Tetragonal AgCuScAlS4 from first principles

This crystal was derived from AgCuAl2S4 (I-42m) by replacing 50% of the Al by Sc in an ordered pattern.

Structure relaxed by r2SCAN in our DFT code. Also run on that structure: the hybrid HSE06 (VASP). Relaxed separately: PBEsol (our DFT code).

Computing times, on virtual CPUs of a shared AMD EPYC server
Method | k-points | One run
r2SCAN (our DFT code) | 7×7×7 | 67 s on 1 CPU
PBEsol (our DFT code) | 7×7×7 | 58 s on 1 CPU
r2SCAN+D3(BJ) (our DFT code) | 7×7×7 | 52 s on 1 CPU
B1WC (VASP) | 4×4×4 | not given
HSE06 (VASP) | 4×4×4 | not given
One run is the wall time to compute the 8-atom cell from scratch, at fixed geometry with those k-points, plus any analysis of its bands, orbitals and charges, which differs between methods.

The formation energy's elemental references include the S8 molecule.

The crystal is tetragonal (I-4). Its primitive cell in JSON:
{"lattice_angstrom": [[-2.7985, 2.7985, 5.3495], [2.7985, -2.7985, 5.3495], [2.7985, 2.7985, -5.3495]], "species": ["Sc", "Al", "S", "S", "S", "S", "Cu", "Ag"], "fractional": [[0.25, 0.75, 0.5], [0.75, 0.25, 0.5], [0.1229, 0.5872, 0.9687], [0.4128, 0.3815, 0.5356], [0.6185, 0.1542, 0.0313], [0.8458, 0.8771, 0.4644], [0.5, 0.5, 0.0], [0.0, 0.0, 0.0]]}

Sc has 4 S at 2.47 Å; Al has 4 S at 2.26 Å; Cu has 4 S at 2.30 Å.

Band gap (eV): r2SCAN gives 1.78, HSE06 gives 2.76, PBEsol gives 1.54
Formation energy (eV/atom): r2SCAN gives −1.140, PBEsol gives −0.970
Volume per atom (Å³): r2SCAN gives 20.95, PBEsol gives 20.37
Mean static permittivity: r2SCAN gives 9.1, PBEsol gives 10.2
Bulk modulus (GPa): PBEsol gives 78
Harmonic-mean electron mass (m_e): r2SCAN gives 1.622, PBEsol gives 1.410

In r2SCAN the gap is indirect; the valence edge is mainly Cu d and S p; the conduction edge is mainly Sc d.

At 0 K, r2SCAN finds no imaginary vibration at the zone centre. Its r2SCAN energy of mixing from AgCuAl2S4 and AgCuSc2S4 in the I-42m structure is −6 meV/atom.